Relaxed structures: MoCo2

In MoCo2, one Co atom in 16 was replaced by Cu or Pt. All runs used one cell of 24 atoms, in which the atoms and the lattice relaxed.

Cu substituting for Co in MoCo2 (Fd-3m), 1 in 16, spin-polarized, relaxed in PBEsol (VASP):
{"group": "R-3m", "cell": {"a": 9.258, "c": 11.282}, "sites": [["Co", "9e", 0, 0.5, 0], ["Co", "18g", 0, 0.2504, 0.5], ["Co", "18h", 0.0834, 0.1669, 0.1691], ["Cu", "3a", 0, 0, 0], ["Mo", "6c", 0, 0, 0.3756], ["Mo", "18h", 0.0031, 0.5015, 0.3752]]}

Pt substituting for Co in MoCo2 (Fd-3m), 1 in 16, spin-polarized, relaxed in PBEsol (VASP):
{"group": "R-3m", "cell": {"a": 9.265, "c": 11.482}, "sites": [["Co", "9d", 0, 0.5, 0.5], ["Co", "18f", 0, 0.2505, 0], ["Co", "18h", 0.0838, 0.1675, 0.6735], ["Mo", "6c", 0, 0, 0.1228], ["Mo", "18h", 0.0072, 0.5036, 0.8751], ["Pt", "3b", 0, 0, 0.5]]}
